Relaxed structures: InAlSb2

In strained InAlSb2, one In atom in 7 was replaced by Ge, Cd or Pb. All runs used one cell of 28 atoms, in which the atoms and the lattice normal to the strained plane relaxed.

InAlSb2 (R3m), under -1% of biaxial strain in the (0001) plane ({111} on the underlying cubic axes), relaxed in PBEsol (VASP):
{"group": "R3m", "cell": {"a": 4.44, "c": 22.076}, "sites": [["Al", "3a", 0, 0, 0.5002], ["In", "3a", 0, 0, 0.9988], ["Sb", "3a", 0, 0, 0.3797], ["Sb", "3a", 0, 0, 0.8713]]}

InAlSb2 (R3m), under -1% of biaxial strain in the (0001) plane ({111} on the underlying cubic axes), relaxed in LDA (CP2K):
{"group": "R3m", "cell": {"a": 4.44, "c": 21.739}, "sites": [["Al", "3a", 0, 0, 0.5005], ["In", "3a", 0, 0, 0.9993], ["Sb", "3a", 0, 0, 0.3794], ["Sb", "3a", 0, 0, 0.8708]]}

Ge substituting for In in InAlSb2 (R3m), under -1% of biaxial strain in the (0001) plane ({111} on the underlying cubic axes), 1 in 7, relaxed in PBEsol (VASP):
{"group": "R3", "cell": {"a": 11.747, "c": 22.14}, "sites": [["Al", "3a", 0, 0, 0.499], ["Al", "9b", 0.0466, 0.235, 0.1665], ["Al", "9b", 0.144, 0.7149, 0.5008], ["Ge", "3a", 0, 0, 0.0007], ["In", "9b", 0.0541, 0.2407, 0.6641], ["In", "9b", 0.141, 0.7149, 0.9993], ["Sb", "3a", 0, 0, 0.3791], ["Sb", "3a", 0, 0, 0.8761], ["Sb", "9b", 0.0447, 0.2293, 0.0456], ["Sb", "9b", 0.0461, 0.238, 0.5365], ["Sb", "9b", 0.1418, 0.7141, 0.8715], ["Sb", "9b", 0.1484, 0.7202, 0.3806]]}

Ge substituting for In in InAlSb2 (R3m), under -1% of biaxial strain in the (0001) plane ({111} on the underlying cubic axes), 1 in 7, relaxed in LDA (CP2K):
{"group": "R3", "cell": {"a": 11.747, "c": 21.788}, "sites": [["Al", "3a", 0, 0, 0.4994], ["Al", "9b", 0.0465, 0.235, 0.1668], ["Al", "9b", 0.1437, 0.715, 0.5011], ["Ge", "3a", 0, 0, 0.0011], ["In", "9b", 0.0535, 0.2407, 0.6648], ["In", "9b", 0.1409, 0.7146, 0.9998], ["Sb", "3a", 0, 0, 0.3788], ["Sb", "3a", 0, 0, 0.8754], ["Sb", "9b", 0.045, 0.2294, 0.0453], ["Sb", "9b", 0.046, 0.238, 0.536], ["Sb", "9b", 0.1419, 0.714, 0.871], ["Sb", "9b", 0.148, 0.7195, 0.3804]]}

Cd substituting for In in InAlSb2 (R3m), under -1% of biaxial strain in the (0001) plane ({111} on the underlying cubic axes), 1 in 7, relaxed in PBEsol (VASP):
{"group": "R3", "cell": {"a": 11.747, "c": 22.166}, "sites": [["Al", "3a", 0, 0, 0.5013], ["Al", "9b", 0.0483, 0.2394, 0.1668], ["Al", "9b", 0.1437, 0.7136, 0.4998], ["Cd", "3a", 0, 0, 0.9944], ["In", "9b", 0.0474, 0.2404, 0.666], ["In", "9b", 0.1453, 0.7187, 0.9985], ["Sb", "3a", 0, 0, 0.3806], ["Sb", "3a", 0, 0, 0.8703], ["Sb", "9b", 0.046, 0.2318, 0.047], ["Sb", "9b", 0.0487, 0.2388, 0.5388], ["Sb", "9b", 0.1409, 0.7141, 0.3795], ["Sb", "9b", 0.1433, 0.7149, 0.8714]]}

Cd substituting for In in InAlSb2 (R3m), under -1% of biaxial strain in the (0001) plane ({111} on the underlying cubic axes), 1 in 7, relaxed in LDA (CP2K):
{"group": "R3", "cell": {"a": 11.747, "c": 21.753}, "sites": [["Al", "3a", 0, 0, 0.5015], ["Al", "9b", 0.0482, 0.2394, 0.167], ["Al", "9b", 0.1439, 0.7135, 0.5004], ["Cd", "3a", 0, 0, 0.9963], ["In", "9b", 0.047, 0.2398, 0.6668], ["In", "9b", 0.1449, 0.718, 0.9993], ["Sb", "3a", 0, 0, 0.3798], ["Sb", "3a", 0, 0, 0.8702], ["Sb", "9b", 0.0463, 0.2332, 0.0461], ["Sb", "9b", 0.0486, 0.2387, 0.5381], ["Sb", "9b", 0.141, 0.7137, 0.379], ["Sb", "9b", 0.1433, 0.7148, 0.8707]]}

Pb substituting for In in InAlSb2 (R3m), under -1% of biaxial strain in the (0001) plane ({111} on the underlying cubic axes), 1 in 7, relaxed in PBEsol (VASP):
{"group": "R3", "cell": {"a": 11.747, "c": 22.379}, "sites": [["Al", "3a", 0, 0, 0.4997], ["Al", "9b", 0.0482, 0.2384, 0.1681], ["Al", "9b", 0.1415, 0.7154, 0.4986], ["In", "9b", 0.0498, 0.2376, 0.665], ["In", "9b", 0.1424, 0.7122, 0.9979], ["Pb", "3a", 0, 0, 0.9987], ["Sb", "3a", 0, 0, 0.3801], ["Sb", "3a", 0, 0, 0.8656], ["Sb", "9b", 0.0477, 0.2379, 0.5385], ["Sb", "9b", 0.0499, 0.2467, 0.0493], ["Sb", "9b", 0.1428, 0.7151, 0.8713], ["Sb", "9b", 0.144, 0.7164, 0.3798]]}

Pb substituting for In in InAlSb2 (R3m), under -1% of biaxial strain in the (0001) plane ({111} on the underlying cubic axes), 1 in 7, relaxed in LDA (CP2K):
{"group": "R3", "cell": {"a": 11.747, "c": 22.0}, "sites": [["Al", "3a", 0, 0, 0.4999], ["Al", "9b", 0.0479, 0.238, 0.1681], ["Al", "9b", 0.1418, 0.7153, 0.4993], ["In", "9b", 0.0499, 0.2376, 0.6654], ["In", "9b", 0.1421, 0.7122, 0.9986], ["Pb", "3a", 0, 0, 0.9998], ["Sb", "3a", 0, 0, 0.3797], ["Sb", "3a", 0, 0, 0.8668], ["Sb", "9b", 0.0474, 0.2379, 0.5377], ["Sb", "9b", 0.0493, 0.2447, 0.0484], ["Sb", "9b", 0.1427, 0.7148, 0.8708], ["Sb", "9b", 0.1444, 0.7165, 0.3798]]}
